Computed properties of CaLa2Al2 (Cmmm)

The starting structure is a calculated one from the Alexandria database (agm005950557).

Our DFT code relaxed the cell in PBEsol, with our DFT code's soft PAW datasets, plane waves to 420 eV, Gaussian smearing of 0.1 eV. A copy was also relaxed with the machine-learned potential PET-MAD-S 1.6.

Computing times, on virtual CPUs of a shared AMD EPYC server
Method | k-points | One run
PBEsol (our DFT code) | 9×9×9 | 41 s on 1 CPU
r2SCAN+SOC (VASP) | 9×9×9 | not given
mBEEF (VASP) | 9×9×9 | not given
HSE06 (our DFT code) | 7×7×7 | 42 s on 4 CPUs
HISS (our DFT code) | 7×7×7 | 52 s on 4 CPUs
PET-MAD-S 1.6 | n/a | under 1 s on 1 CPU
One run is the wall time to compute the 5-atom cell from scratch, at fixed geometry with those k-points, plus any analysis of its bands, orbitals and charges, which differs between methods.

The plasma energy is the unscreened one, from the bands' slopes on the Fermi surface, which was sampled on a fine grid of its own, and not on the k-mesh. It is not the plasmon's energy, which is shifted by transitions between bands. Among metals that have been measured, Drude fits to optical data mostly come within 10% of such values for simple and noble metals. They are up to about 40% lower for transition metals and their compounds, and lower still for strongly correlated ones. The mean over directions is a root mean square. The resistivity is only the part that phonons cause in a perfect, ordered crystal, by the Boltzmann equation with harmonic phonons and no thermal expansion. In tests, half of 74 compounds measured 1.1 to 2 times r2SCAN's value, or 1.2 to 2.1 times PBEsol's, in part from their defects. A quarter measured more, carbides often several times as much, and a few about a third less than was computed. With a mean free path under about 3 nm a real metal's resistivity begins to saturate. That is left out, and may be why PBEsol puts titanium's and vanadium's about 25% high. The mean over directions is the inverse of the mean conductivity, and is near a polycrystal's value.

Property | Method and value
Formation energy (eV/atom) | PBEsol gives −0.231, PET-MAD-S 1.6 gives −0.342
Volume per atom (Å³) | PBEsol gives 30.81, PET-MAD-S 1.6 gives 31.51
Resistivity from phonons at 300 K (mean over directions), in μΩ cm | PBEsol gives 96.6
Drude plasma energy (mean over directions), in eV | PBEsol gives 2.70

It has no band gap in PBEsol. It has none in HSE06 or HISS either.

At 0 K, PBEsol finds no imaginary vibration in a supercell of 135 atoms.

The crystal is orthorhombic (Cmmm). Its primitive cell in POSCAR format:
CaLa2Al2
1.0
4.3028 0 0
0 0 4.4305
2.1514 -8.0817 0
Al Ca La
2 1 2
Direct
0.2037 0 0.5926
0.7963 0 0.4074
0 0 0
0.3552 0.5 0.2896
0.6448 0.5 0.7104